GeAl2S4 (C2/m)

This crystal was derived from GeIn2S4 (C2/m) by replacing In by Al.

The geometry is from r2SCAN (VASP, 500 eV cutoff) under symmetry constraints. Single-point runs followed with the hybrid HSE06 (VASP). Values from PBEsol (VASP) follow a separate relaxation.

Computing times, on virtual CPUs of a shared AMD EPYC server
Method | k-points | One run
r2SCAN (VASP) | 10×6×10 | 4.4 min on 4 CPUs
PBEsol (VASP) | 10×6×10 | 3.2 min on 2 CPUs
HSE06 (VASP) | 5×4×5 | 13 min on 16 CPUs
RPA@r2SCAN (VASP) | n/a | 59 min on 16 CPUs
One run is the wall time to compute the 7-atom cell from scratch, at fixed geometry with those k-points, plus any analysis of its bands, orbitals and charges, which differs between methods. The RPA's time for a cell covers about twenty starts of its program, on the primitive cell and several k-meshes, which count as one run.

A machine-learned potential finds that this structure, once disturbed, distorts and gains at least 20 meV per atom. The formation energy's elemental references include the S8 molecule.

{"space_group": "C2/m (No. 12)", "abc_angstrom": [13.594, 3.565, 6.019], "angles": [90, 113.61, 90], "sites": [["S", "4i", 0.1384, 0, 0.4701], ["S", "4i", 0.3515, 0, 0.0081], ["Ge", "2a", 0, 0, 0], ["Al", "4i", 0.2638, 0, 0.2807]]}

Al has 6 S at 2.37 to 2.54 Å; Ge has 6 S at 2.70 to 2.71 Å.

Property | r2SCAN | HSE06 | PBEsol
Band gap (eV) | 0.58 | 0.92 | 0.27
Formation energy (eV/atom) | −0.890 | n/a | −0.841
Volume per atom (Å³) | 19.09 | n/a | 18.76
Harmonic-mean electron mass (m_e) | 0.235 | n/a | n/a
Harmonic-mean hole mass (m_e) | 0.25 | n/a | n/a

In r2SCAN the gap is indirect; the valence edge is mainly S p and Ge s; the conduction edge is mainly Ge p and Al s.

At 0 K, the machine-learned potential PET-MAD-S 1.6 finds it unstable, with imaginary vibration at the zone centre (down to 68i cm⁻¹). The RPA's numerical error is about 5 meV per atom in a crystal with a clear gap and 15 in one without, or at times three times that, so it doesn't resolve smaller differences. In RPA@r2SCAN (VASP), at the r2SCAN geometry, this crystal's formation energy from the elements is −1.024 eV/atom.